Relaxed structures: LaBiAl2O6

In LaBiAl2O6, every Al atom was replaced by Sc, Fe or In. Each began in the structure of LaBiAl2O6, and the atoms and the lattice relaxed within its symmetry.

LaBiAl2O6 (R32), unstable to distortion according to a learned potential, relaxed in PBEsol:
{"group": "R32", "cell": {"a": 5.356, "c": 12.997}, "sites": [["Al", "6c", 0, 0, 0.2503], ["Bi", "3b", 0, 0, 0.5], ["La", "3a", 0, 0, 0], ["O", "9d", 0, 0.4553, 0], ["O", "9e", 0, 0.5526, 0.5]]}

LaBiSc2O6 (R32), unstable to distortion according to a learned potential, relaxed in PBEsol:
{"group": "R32", "cell": {"a": 5.726, "c": 13.715}, "sites": [["Bi", "3b", 0, 0, 0.5], ["La", "3a", 0, 0, 0], ["O", "9d", 0, 0.408, 0], ["O", "9e", 0, 0.597, 0.5], ["Sc", "6c", 0, 0, 0.2508]]}

LaBiFe2O6 (R32), spin-polarized, unstable to distortion according to a learned potential, relaxed in PBEsol:
{"group": "R32", "cell": {"a": 5.445, "c": 12.998}, "sites": [["Bi", "3b", 0, 0, 0.5], ["Fe", "6c", 0, 0, 0.2507], ["La", "3a", 0, 0, 0], ["O", "9d", 0, 0.4474, 0], ["O", "9e", 0, 0.564, 0.5]]}

LaBiSc2O6 (R32), held on the lattice of LaBiAl2O6, relaxed in PBEsol:
{"group": "R32", "cell": {"a": 5.356, "c": 12.997}, "sites": [["Bi", "3b", 0, 0, 0.5], ["La", "3a", 0, 0, 0], ["O", "9d", 0, 0.4172, 0], ["O", "9e", 0, 0.5894, 0.5], ["Sc", "6c", 0, 0, 0.2501]]}
